Relaxed structures: BeZn3S2Se2

One point defect at a time was put into BeZn3S2Se2: Zn vacancy (site 2 of 2); Se vacancy. The perfect cell has 32 atoms. Its lattice was held, and the atoms relaxed.

BeZn3S2Se2 (Cmm2), relaxed in vdW-DF2 (VASP):
{"group": "Cmm2", "cell": {"a": 7.85, "b": 7.914, "c": 5.573}, "sites": [["Be", "2a", 0, 0, 0.0192], ["S", "4d", 0.2326, 0, 0.2339], ["Se", "4e", 0, 0.2336, 0.7668], ["Zn", "2b", 0, 0.5, 0.0071], ["Zn", "4c", 0.25, 0.25, 0.4862]]}

BeZn3S2Se2 (Cmm2), relaxed in r2SCAN+D3(BJ)-ATM (our DFT code):
{"group": "Cmm2", "cell": {"a": 7.591, "b": 7.626, "c": 5.376}, "sites": [["Be", "2a", 0, 0, 0.0147], ["S", "4d", 0.2354, 0, 0.2365], ["Se", "4e", 0, 0.2364, 0.7643], ["Zn", "2b", 0, 0.5, 0.011], ["Zn", "4c", 0.25, 0.25, 0.4862]]}

A neutral Zn vacancy (site 2 of 2) in BeZn3S2Se2 (Cmm2), 32-atom cell, spin-polarized, relaxed in r2SCAN (our DFT code):
{"group": "Fmm2", "cell": {"a": 15.23, "b": 15.321, "c": 10.794}, "sites": [["Be", "8c", 0, 0.2488, 0.7419], ["Be", "8d", 0.2487, 0, 0.2396], ["S", "8d", 0.1299, 0, 0.1295], ["S", "8d", 0.1344, 0, 0.6385], ["S", "16e", 0.1177, 0.2488, 0.1304], ["Se", "8c", 0, 0.1276, 0.8596], ["Se", "8c", 0, 0.1318, 0.3717], ["Se", "16e", 0.2486, 0.1182, 0.3686], ["Zn", "4a", 0, 0, 0.2454], ["Zn", "8b", 0.25, 0.25, 0.2448], ["Zn", "16e", 0.1225, 0.1241, 0.0017], ["Zn", "16e", 0.1248, 0.1216, 0.514]]}

A neutral Zn vacancy (site 2 of 2) in BeZn3S2Se2 (Cmm2), 32-atom cell, spin-polarized, relaxed in PBEsol (our DFT code):
{"group": "Fmm2", "cell": {"a": 15.138, "b": 15.229, "c": 10.727}, "sites": [["Be", "8c", 0, 0.248, 0.7438], ["Be", "8d", 0.2483, 0, 0.2398], ["S", "8d", 0.1298, 0, 0.1293], ["S", "8d", 0.1336, 0, 0.64], ["S", "16e", 0.1174, 0.2486, 0.1307], ["Se", "8c", 0, 0.1234, 0.8545], ["Se", "8c", 0, 0.1322, 0.3718], ["Se", "16e", 0.249, 0.1179, 0.3689], ["Zn", "4a", 0, 0, 0.2458], ["Zn", "8b", 0.25, 0.25, 0.2445], ["Zn", "16e", 0.1205, 0.1243, 0.0012], ["Zn", "16e", 0.1248, 0.1217, 0.5148]]}

A neutral Zn vacancy (site 2 of 2) in BeZn3S2Se2 (Cmm2), 32-atom cell, spin-polarized, relaxed in vdW-DF2 (VASP):
{"group": "Fmm2", "cell": {"a": 15.7, "b": 15.829, "c": 11.146}, "sites": [["Be", "8c", 0, 0.2478, 0.7405], ["Be", "8d", 0.2485, 0, 0.2367], ["S", "8d", 0.1311, 0, 0.1308], ["S", "8d", 0.136, 0, 0.6409], ["S", "16e", 0.1159, 0.2488, 0.1323], ["Se", "8c", 0, 0.1266, 0.8556], ["Se", "8c", 0, 0.1332, 0.3709], ["Se", "16e", 0.2486, 0.1167, 0.3674], ["Zn", "4a", 0, 0, 0.2468], ["Zn", "8b", 0.25, 0.25, 0.2468], ["Zn", "16e", 0.1216, 0.124, 0.0012], ["Zn", "16e", 0.1246, 0.1214, 0.5152]]}

A neutral Zn vacancy (site 2 of 2) in BeZn3S2Se2 (Cmm2), 32-atom cell, spin-polarized, relaxed in r2SCAN+D3(BJ)-ATM (our DFT code):
{"group": "Fmm2", "cell": {"a": 15.181, "b": 15.253, "c": 10.752}, "sites": [["Be", "8c", 0, 0.2485, 0.742], ["Be", "8d", 0.2489, 0, 0.2399], ["S", "8d", 0.1301, 0, 0.1297], ["S", "8d", 0.1336, 0, 0.6395], ["S", "16e", 0.1176, 0.2486, 0.1304], ["Se", "8c", 0, 0.1262, 0.8582], ["Se", "8c", 0, 0.132, 0.3717], ["Se", "16e", 0.2486, 0.1182, 0.3688], ["Zn", "4a", 0, 0, 0.2454], ["Zn", "8b", 0.25, 0.25, 0.2445], ["Zn", "16e", 0.1221, 0.124, 0.0013], ["Zn", "16e", 0.1247, 0.1215, 0.5142]]}

A neutral Se vacancy in BeZn3S2Se2 (Cmm2), 32-atom cell, relaxed in r2SCAN (our DFT code):
31
Lattice="0 7.6151 5.3971 0 -7.6151 5.3971 7.6604 0 -5.3971" pbc="T T T"
Be 7.624 -0.02 -5.317
Zn 5.8 -1.848 -2.762
Se 5.861 0.163 -1.329
Zn 7.363 3.808 -0.395
Zn 3.879 -0.06 0.048
Be 3.834 -3.808 0.118
Be 7.624 0.02 0.08
Be 3.467 3.808 0.378
S 7.631 1.874 1.173
S 7.631 5.741 1.173
S 7.654 -5.808 1.28
S 3.931 -5.555 1.345
S 3.931 -2.06 1.345
S 7.654 -1.808 1.28
S 3.845 1.998 1.288
S 3.845 5.617 1.288
Zn 1.92 -1.905 2.547
Zn 5.8 1.848 2.635
Zn 1.894 1.886 2.633
Zn 5.906 -5.193 2.861
Zn 5.906 -2.422 2.861
Se 1.821 -7.591 4.126
Se 2.059 -3.808 4.104
Se 5.861 -0.163 4.068
Se 1.821 -0.024 4.126
Se 2.001 3.808 4.114
Se 5.649 3.808 4.102
Zn 0.008 -3.808 5.445
Zn 3.879 0.06 5.445
Zn 1.92 1.905 7.944
Zn 1.894 -1.886 8.03

A neutral Se vacancy in BeZn3S2Se2 (Cmm2), 32-atom cell, relaxed in PBEsol (our DFT code):
31
Lattice="0 7.569 5.3634 0 -7.569 5.3634 7.6147 0 -5.3634" pbc="T T T"
Be 7.578 -0.018 -5.28
Zn 5.767 -1.834 -2.747
Se 5.831 0.167 -1.322
Zn 7.301 3.784 -0.404
Be 3.809 -3.784 0.118
Zn 3.858 -0.063 0.051
Be 7.578 0.018 0.083
Be 3.462 3.784 0.366
S 7.585 1.868 1.157
S 7.585 5.701 1.157
S 7.604 -5.773 1.276
S 3.914 -5.519 1.343
S 3.914 -2.05 1.343
S 7.604 -1.796 1.276
S 3.825 1.98 1.281
S 3.825 5.589 1.281
Zn 1.905 -1.893 2.525
Zn 5.767 1.834 2.616
Zn 1.884 1.878 2.615
Zn 5.869 -5.158 2.846
Zn 5.869 -2.411 2.846
Se 5.831 -0.167 4.041
Se 1.806 -7.544 4.104
Se 2.045 -3.784 4.074
Se 1.806 -0.025 4.104
Se 1.988 3.784 4.096
Se 5.609 3.784 4.079
Zn 0.009 -3.784 5.415
Zn 3.858 0.063 5.415
Zn 1.905 1.893 7.888
Zn 1.884 -1.878 7.978

A neutral Se vacancy in BeZn3S2Se2 (Cmm2), 32-atom cell, relaxed in r2SCAN+D3(BJ)-ATM (our DFT code):
31
Lattice="0 7.5905 5.3761 0 -7.5905 5.3761 7.6264 0 -5.3761" pbc="T T T"
Be 7.59 -0.02 -5.296
Zn 5.776 -1.841 -2.751
Se 5.835 0.164 -1.326
Zn 7.311 3.795 -0.405
Be 3.816 -3.795 0.117
Zn 3.863 -0.062 0.051
Be 7.59 0.02 0.081
Be 3.46 3.795 0.371
S 7.597 1.872 1.163
S 7.597 5.718 1.163
S 7.617 -5.79 1.277
S 3.918 -5.536 1.343
S 3.918 -2.054 1.343
S 7.617 -1.801 1.277
S 3.831 1.991 1.281
S 3.831 5.599 1.281
Zn 1.91 -1.899 2.534
Zn 5.776 1.841 2.625
Zn 1.887 1.881 2.623
Zn 5.877 -5.173 2.857
Zn 5.877 -2.417 2.857
Se 1.813 -7.566 4.11
Se 2.053 -3.795 4.086
Se 5.835 -0.164 4.05
Se 1.813 -0.025 4.11
Se 1.989 3.795 4.103
Se 5.623 3.795 4.086
Zn 0.01 -3.795 5.425
Zn 3.863 0.062 5.428
Zn 1.91 1.899 7.91
Zn 1.887 -1.881 7.999
